Relaxed structures: CdGeP2

The amount of Pd in CdGeP2 was varied, by putting it in place of one Ge atom in cells of 64, 40 and 16 atoms. In each cell the atoms and the lattice relaxed.

CdGeP2 (I-42d), relaxed in LDA (Quantum ESPRESSO):
{"group": "I-42d", "cell": {"a": 5.652, "c": 10.769}, "sites": [["Cd", "4a", 0, 0, 0], ["Ge", "4b", 0, 0, 0.5], ["P", "8d", 0.2212, 0.25, 0.625]]}

CdGeP2 (I-42d), relaxed in r2SCANh (VASP):
{"group": "I-42d", "cell": {"a": 5.749, "c": 10.798}, "sites": [["Cd", "4a", 0, 0, 0], ["Ge", "4b", 0, 0, 0.5], ["P", "8d", 0.2153, 0.25, 0.625]]}

Pd substituting for Ge in CdGeP2 (I-42d), 6.25% Pd, spin-polarized, relaxed in r2SCAN (our DFT code):
{"group": "I-4", "cell": {"a": 11.505, "c": 21.708}, "sites": [["Cd", "2a", 0, 0, 0], ["Cd", "2b", 0, 0, 0.5], ["Cd", "4f", 0, 0.5, 0.5004], ["Cd", "8g", 0.0006, 0.251, 0.8751], ["Cd", "8g", 0.0011, 0.7497, 0.3748], ["Cd", "8g", 0.2483, 0.2511, 0.7513], ["Ge", "2c", 0, 0.5, 0.25], ["Ge", "4e", 0, 0, 0.2504], ["Ge", "8g", 0.0012, 0.2497, 0.1254], ["Ge", "8g", 0.0023, 0.7505, 0.6246], ["Ge", "8g", 0.2494, 0.7495, 0], ["P", "8g", 0.1062, 0.6242, 0.6869], ["P", "8g", 0.108, 0.126, 0.6876], ["P", "8g", 0.1081, 0.6251, 0.1874], ["P", "8g", 0.1096, 0.1244, 0.188], ["P", "8g", 0.1245, 0.358, 0.5627], ["P", "8g", 0.1245, 0.8582, 0.0627], ["P", "8g", 0.1249, 0.358, 0.0622], ["P", "8g", 0.1262, 0.86, 0.5619], ["Pd", "2d", 0, 0.5, 0.75]]}

Pd substituting for Ge in CdGeP2 (I-42d), 6.25% Pd, spin-polarized, relaxed in PBEsol (our DFT code) (doubtful):
{"group": "I-4", "cell": {"a": 11.399, "c": 21.758}, "sites": [["Cd", "2a", 0, 0, 0], ["Cd", "2b", 0, 0, 0.5], ["Cd", "4f", 0, 0.5, 0.5003], ["Cd", "8g", 0.001, 0.2499, 0.8753], ["Cd", "8g", 0.0015, 0.7504, 0.3747], ["Cd", "8g", 0.2472, 0.2518, 0.7518], ["Ge", "2c", 0, 0.5, 0.25], ["Ge", "4e", 0, 0, 0.2506], ["Ge", "8g", 0.0016, 0.25, 0.1256], ["Ge", "8g", 0.0028, 0.7495, 0.6246], ["Ge", "8g", 0.2492, 0.7493, 0], ["P", "8g", 0.107, 0.6216, 0.687], ["P", "8g", 0.1095, 0.1269, 0.6876], ["P", "8g", 0.1106, 0.6249, 0.1874], ["P", "8g", 0.1117, 0.1245, 0.1883], ["P", "8g", 0.1239, 0.8597, 0.0626], ["P", "8g", 0.1246, 0.3603, 0.5628], ["P", "8g", 0.1251, 0.3599, 0.0623], ["P", "8g", 0.1261, 0.8618, 0.5619], ["Pd", "2d", 0, 0.5, 0.75]]}

Pd substituting for Ge in CdGeP2 (I-42d), 6.25% Pd, spin-polarized, relaxed in r2SCAN+rVV10 (our DFT code):
{"group": "I-4", "cell": {"a": 11.467, "c": 21.612}, "sites": [["Cd", "2a", 0, 0, 0], ["Cd", "2b", 0, 0, 0.5], ["Cd", "4f", 0, 0.5, 0.5004], ["Cd", "8g", 0.0007, 0.251, 0.8751], ["Cd", "8g", 0.0011, 0.7496, 0.3748], ["Cd", "8g", 0.2484, 0.251, 0.7513], ["Ge", "2c", 0, 0.5, 0.25], ["Ge", "4e", 0, 0, 0.2504], ["Ge", "8g", 0.0013, 0.2497, 0.1254], ["Ge", "8g", 0.0022, 0.7505, 0.6247], ["Ge", "8g", 0.2494, 0.7495, 0], ["P", "8g", 0.1064, 0.6242, 0.687], ["P", "8g", 0.1083, 0.126, 0.6876], ["P", "8g", 0.1083, 0.6251, 0.1874], ["P", "8g", 0.1099, 0.1243, 0.188], ["P", "8g", 0.1244, 0.3581, 0.5628], ["P", "8g", 0.1245, 0.8584, 0.0627], ["P", "8g", 0.1248, 0.3582, 0.0622], ["P", "8g", 0.1262, 0.8602, 0.5619], ["Pd", "2d", 0, 0.5, 0.75]]}

Pd substituting for Ge in CdGeP2 (I-42d), 6.25% Pd, spin-polarized, relaxed in r2SCANh (VASP):
{"group": "I-4", "cell": {"a": 11.489, "c": 21.621}, "sites": [["Cd", "2a", 0, 0, 0], ["Cd", "2b", 0, 0, 0.5], ["Cd", "4f", 0, 0.5, 0.5004], ["Cd", "8g", 0.0005, 0.2511, 0.875], ["Cd", "8g", 0.0009, 0.7497, 0.3749], ["Cd", "8g", 0.249, 0.2504, 0.751], ["Ge", "2c", 0, 0.5, 0.25], ["Ge", "4e", 0, 0, 0.2503], ["Ge", "8g", 0.0009, 0.2497, 0.1253], ["Ge", "8g", 0.0018, 0.7505, 0.6248], ["Ge", "8g", 0.2496, 0.7496, 0], ["P", "8g", 0.1061, 0.6249, 0.6872], ["P", "8g", 0.1075, 0.625, 0.1874], ["P", "8g", 0.1075, 0.1257, 0.6876], ["P", "8g", 0.1088, 0.1244, 0.1878], ["P", "8g", 0.1245, 0.3573, 0.5628], ["P", "8g", 0.1247, 0.8577, 0.0627], ["P", "8g", 0.1247, 0.3574, 0.0623], ["P", "8g", 0.1259, 0.8591, 0.562], ["Pd", "2d", 0, 0.5, 0.75]]}

Pd substituting for Ge in CdGeP2 (I-42d), 10% Pd, relaxed in r2SCAN (our DFT code):
{"group": "I-4", "cell": {"a": 12.743, "c": 11.043}, "sites": [["Cd", "2a", 0, 0, 0], ["Cd", "2c", 0, 0.5, 0.25], ["Cd", "8g", 0.0963, 0.2125, 0.7456], ["Cd", "8g", 0.1008, 0.701, 0.4916], ["Ge", "2b", 0, 0, 0.5], ["Ge", "8g", 0.1, 0.1953, 0.2501], ["Ge", "8g", 0.1014, 0.6999, 0.007], ["P", "8g", 0.0407, 0.8604, 0.3714], ["P", "8g", 0.0435, 0.3339, 0.1298], ["P", "8g", 0.0524, 0.3719, 0.6124], ["P", "8g", 0.0605, 0.8404, 0.8766], ["P", "8g", 0.2385, 0.2518, 0.3728], ["Pd", "2d", 0, 0.5, 0.75]]}

Pd substituting for Ge in CdGeP2 (I-42d), 10% Pd, relaxed in PBEsol (our DFT code):
{"group": "I-4", "cell": {"a": 12.662, "c": 11.006}, "sites": [["Cd", "2a", 0, 0, 0], ["Cd", "2c", 0, 0.5, 0.25], ["Cd", "8g", 0.0964, 0.2105, 0.7452], ["Cd", "8g", 0.1003, 0.701, 0.494], ["Ge", "2b", 0, 0, 0.5], ["Ge", "8g", 0.1002, 0.1963, 0.2495], ["Ge", "8g", 0.102, 0.6994, 0.0056], ["P", "8g", 0.0414, 0.8589, 0.372], ["P", "8g", 0.0441, 0.3362, 0.1282], ["P", "8g", 0.0523, 0.3702, 0.616], ["P", "8g", 0.0595, 0.8414, 0.8764], ["P", "8g", 0.2402, 0.2517, 0.3722], ["Pd", "2d", 0, 0.5, 0.75]]}

Pd substituting for Ge in CdGeP2 (I-42d), 10% Pd, relaxed in r2SCAN+rVV10 (our DFT code):
{"group": "I-4", "cell": {"a": 12.693, "c": 11.005}, "sites": [["Cd", "2a", 0, 0, 0], ["Cd", "2c", 0, 0.5, 0.25], ["Cd", "8g", 0.0963, 0.2136, 0.7455], ["Cd", "8g", 0.1009, 0.7012, 0.4909], ["Ge", "2b", 0, 0, 0.5], ["Ge", "8g", 0.0998, 0.1948, 0.2502], ["Ge", "8g", 0.1014, 0.6999, 0.0072], ["P", "8g", 0.0414, 0.8608, 0.371], ["P", "8g", 0.0435, 0.3338, 0.1301], ["P", "8g", 0.0519, 0.3721, 0.6118], ["P", "8g", 0.0601, 0.8403, 0.8766], ["P", "8g", 0.2385, 0.2514, 0.3728], ["Pd", "2d", 0, 0.5, 0.75]]}

Pd substituting for Ge in CdGeP2 (I-42d), 25% Pd, relaxed in r2SCAN (our DFT code):
16
Lattice="2.7977 2.9283 -5.4687 -2.7977 -2.9283 -5.4687 -5.5746 5.836 0" pbc="T T T"
P -1.561 1.455 -9.557
P -3.936 4.308 -9.577
Cd 0.005 2.923 -8.141
P -1.327 -1.21 -6.846
P -4.257 1.199 -6.846
P -1.558 4.511 -6.832
P -4.007 7.171 -6.832
Ge 0.077 0.102 -5.503
Ge -0.067 5.744 -5.503
Cd -2.912 2.857 -5.416
Cd -8.248 2.969 -5.416
P -1.227 1.463 -4.088
P -4.426 4.446 -4.108
Pd -5.58 2.913 -2.79
Cd -2.782 5.841 -2.771
Ge 0.005 2.923 -2.74

Pd substituting for Ge in CdGeP2 (I-42d), 25% Pd, relaxed in PBEsol (our DFT code):
16
Lattice="2.791 2.8707 -5.491 -2.791 -2.8707 -5.491 -5.5732 5.7326 0" pbc="T T T"
P -1.548 1.456 -9.582
P -3.973 4.29 -9.628
Cd 0.002 2.869 -8.146
P -1.338 -1.231 -6.878
P -4.239 1.227 -6.878
P -1.538 4.454 -6.859
P -4.031 7.016 -6.859
Cd -2.73 -2.806 -5.455
Cd -2.848 2.801 -5.455
Ge -0.063 5.677 -5.516
Ge -5.506 5.793 -5.516
P -1.238 1.41 -4.091
P -4.387 4.309 -4.137
Pd -5.575 2.864 -2.794
Cd -2.784 5.735 -2.803
Ge 0.002 2.869 -2.748

Pd substituting for Ge in CdGeP2 (I-42d), 25% Pd, relaxed in LDA (Quantum ESPRESSO):
16
Lattice="2.7582 2.8663 -5.4196 -2.7582 -2.8663 -5.4196 -5.4895 5.7061 0" pbc="T T T"
P -1.52 1.436 -9.462
P -3.909 4.234 -9.49
Cd 0.007 2.86 -8.057
P -1.309 -1.218 -6.778
P -4.194 1.204 -6.778
P -1.536 4.402 -6.782
P -3.94 7.023 -6.782
Ge 0.085 0.093 -5.454
Ge -0.071 5.626 -5.454
Cd -2.841 2.788 -5.372
Cd -8.151 2.905 -5.372
P -4.325 4.325 -4.071
P -1.225 1.417 -4.043
Pd -5.496 2.846 -2.779
Cd -2.738 5.713 -2.75
Ge 0.007 2.86 -2.709

Pd substituting for Ge in CdGeP2 (I-42d), 25% Pd, relaxed in r2SCAN+rVV10 (our DFT code):
16
Lattice="2.7748 2.943 -5.4181 -2.7748 -2.943 -5.4181 -5.52 5.8567 0" pbc="T T T"
P -1.547 1.452 -9.47
P -3.911 4.29 -9.479
Cd -5.527 2.921 -8.122
Cd 0.007 2.936 -8.07
P -1.305 -1.198 -6.766
P -4.23 1.183 -6.766
P -1.572 4.51 -6.793
P -3.934 7.218 -6.793
Ge 0.102 0.133 -5.459
Ge -0.087 5.739 -5.459
Cd -2.907 2.862 -5.356
Cd -8.148 2.98 -5.356
P -1.213 1.476 -4.052
P -4.369 4.494 -4.061
Pd -5.527 2.921 -2.813
Ge 0.007 2.936 -2.711
